Relaxed structures: TaGe2

One point defect at a time was put into TaGe2: Ge vacancy; Ta vacancy. The perfect cell has 27 atoms. Its lattice was held, and the atoms relaxed.

TaGe2 (P3112), relaxed in PBEsol (GPAW):
{"group": "P3_112", "cell": {"a": 4.944, "c": 6.738}, "sites": [["Ge", "3a", 0.1641, 0.3281, "2/3"], ["Ge", "3a", 0.3282, 0.1641, 0], ["Ta", "3a", 0.5001, 0.0001, "2/3"]]}

A neutral Ge vacancy in TaGe2 (P3112), 27-atom cell, relaxed in PBEsol (GPAW):
{"group": "C2", "cell": {"a": 14.354, "b": 8.563, "c": 8.357, "beta": 123.58}, "sites": [["Ge", "2a", 0, 0.8498, 0], ["Ge", "4c", 0.0281, 0.0883, 0.7459], ["Ge", "4c", 0.0293, 0.4127, 0.7297], ["Ge", "4c", 0.1346, 0.5795, 0.6039], ["Ge", "4c", 0.1354, 0.922, 0.6125], ["Ge", "4c", 0.1583, 0.3241, 0.315], ["Ge", "4c", 0.1675, 0.6643, 0.3351], ["Ge", "4c", 0.192, 0.9225, 0.0551], ["Ge", "4c", 0.1978, 0.5813, 0.064], ["Ta", "2a", 0, 0.5133, 0], ["Ta", "4c", 0.0302, 0.7462, 0.7277], ["Ta", "4c", 0.1367, 0.2502, 0.6076], ["Ta", "4c", 0.1715, 0.9956, 0.3432], ["Ta", "4c", 0.201, 0.2496, 0.0585]]}

A neutral Ta vacancy in TaGe2 (P3112), 27-atom cell, relaxed in PBEsol (GPAW):
{"group": "C2", "cell": {"a": 14.354, "b": 8.563, "c": 8.357, "beta": 123.58}, "sites": [["Ge", "2a", 0, 0.5043, 0], ["Ge", "2a", 0, 0.8314, 0], ["Ge", "4c", 0.0282, 0.0872, 0.7372], ["Ge", "4c", 0.03, 0.7501, 0.7261], ["Ge", "4c", 0.1367, 0.2458, 0.6083], ["Ge", "4c", 0.1402, 0.5841, 0.6143], ["Ge", "4c", 0.1654, 0.3306, 0.3331], ["Ge", "4c", 0.166, 0.0024, 0.328], ["Ge", "4c", 0.184, 0.2459, 0.0482], ["Ge", "4c", 0.1935, 0.5866, 0.053], ["Ta", "4c", 0.0286, 0.4176, 0.7205], ["Ta", "4c", 0.1383, 0.9173, 0.6081], ["Ta", "4c", 0.1679, 0.6663, 0.3375], ["Ta", "4c", 0.1955, 0.9149, 0.0525]]}
